Relaxed structures: In2AlPAs2

In In2AlPAs2, every P atom was replaced by N or Sb. Each began in the structure of In2AlPAs2, and the atoms and the lattice relaxed within its symmetry.

In2AlPAs2 (P-3m1), unstable to distortion according to a learned potential, relaxed in r2SCAN (VASP):
{"group": "P-3m1", "cell": {"a": 3.87, "c": 9.553}, "sites": [["Al", "1a", 0, 0, 0], ["As", "2d", "1/3", "2/3", 0.852], ["In", "2d", "1/3", "2/3", 0.3364], ["P", "1b", 0, 0, 0.5]]}

In2AlPAs2 (P-3m1), unstable to distortion according to a learned potential, relaxed in PBEsol (VASP):
{"group": "P-3m1", "cell": {"a": 3.861, "c": 9.476}, "sites": [["Al", "1a", 0, 0, 0], ["As", "2d", "1/3", "2/3", 0.8522], ["In", "2d", "1/3", "2/3", 0.3369], ["P", "1b", 0, 0, 0.5]]}

In2AlPAs2 (P-3m1), unstable to distortion according to a learned potential, relaxed in BEEF-vdW (VASP):
{"group": "P-3m1", "cell": {"a": 3.93, "c": 9.712}, "sites": [["Al", "1a", 0, 0, 0], ["As", "2d", "1/3", "2/3", 0.856], ["In", "2d", "1/3", "2/3", 0.3382], ["P", "1b", 0, 0, 0.5]]}

In2AlNAs2 (P-3m1), relaxed in PBEsol (VASP):
{"group": "P-3m1", "cell": {"a": 3.59, "c": 9.505}, "sites": [["Al", "1a", 0, 0, 0], ["As", "2d", "1/3", "2/3", 0.8387], ["In", "2d", "1/3", "2/3", 0.3657], ["N", "1b", 0, 0, 0.5]]}

In2AlNAs2 (P-3m1), relaxed in BEEF-vdW (VASP):
{"group": "P-3m1", "cell": {"a": 3.661, "c": 9.704}, "sites": [["Al", "1a", 0, 0, 0], ["As", "2d", "1/3", "2/3", 0.8427], ["In", "2d", "1/3", "2/3", 0.3655], ["N", "1b", 0, 0, 0.5]]}

In2AlSbAs2 (P-3m1), relaxed in PBEsol (VASP):
{"group": "P-3m1", "cell": {"a": 3.922, "c": 10.201}, "sites": [["Al", "1a", 0, 0, 0], ["As", "2d", "1/3", "2/3", 0.863], ["In", "2d", "1/3", "2/3", 0.2998], ["Sb", "1b", 0, 0, 0.5]]}

In2AlSbAs2 (P-3m1), relaxed in BEEF-vdW (VASP):
{"group": "P-3m1", "cell": {"a": 3.988, "c": 10.571}, "sites": [["Al", "1a", 0, 0, 0], ["As", "2d", "1/3", "2/3", 0.8676], ["In", "2d", "1/3", "2/3", 0.2963], ["Sb", "1b", 0, 0, 0.5]]}
